CeRuFe (Imma)

The starting structure is that of CeRu2 (Fd-3m), with half of the Ru replaced by Fe in one ordered arrangement.

Method
We optimised the atoms and lattice with plane-wave PBEsol in VASP, keeping the symmetry. For comparison we relaxed it with the machine-learned potential PET-OMat-S.

Computing times, on virtual CPUs of a shared Intel Xeon server
Method | k-points | One run
PBEsol (VASP) | 11×11×11 | 3.6 min on 16 CPUs
PET-OMat-S | n/a | under 1 s on 1 CPU
One run is the wall time to compute the 6-atom cell from scratch, at fixed geometry with those k-points, plus any analysis of its bands, orbitals and charges, which differs between methods.

The density of states is a broadened average over interpolated bands, and can be 20% or more from the value at the Fermi level itself. Bulk CeRuFe was computed with parallel spins. At its relaxed geometry under PBEsol, one antiparallel start ends about 40 meV per magnetic atom higher, and no other order was tried.

Structure
Orthorhombic, Imma (No. 74), with a = 4.692 Å, b = 5.532 Å, c = 7.441 Å
Fe 4d (1/4, 1/4, 3/4)
Ru 4a (0, 0, 0)
Ce 4e (0, 1/4, 0.375)

Properties
Property | Method and value
Formation energy (eV/atom) | PBEsol gives −0.198, PET-OMat-S gives −0.208
Spin moment per atom (μB) | PBEsol gives 0.52
Volume per atom (Å³) | PBEsol gives 16.10, PET-OMat-S gives 17.01
Bulk modulus (GPa) | PET-OMat-S gives 111
Density of states at E_F (states/eV per atom) | PBEsol gives 1.37

It has no band gap in PBEsol, and the states at the Fermi level are mainly Ce f and Fe d.

Stability
At 0 K, PET-OMat-S finds no imaginary vibration in a supercell of 48 atoms.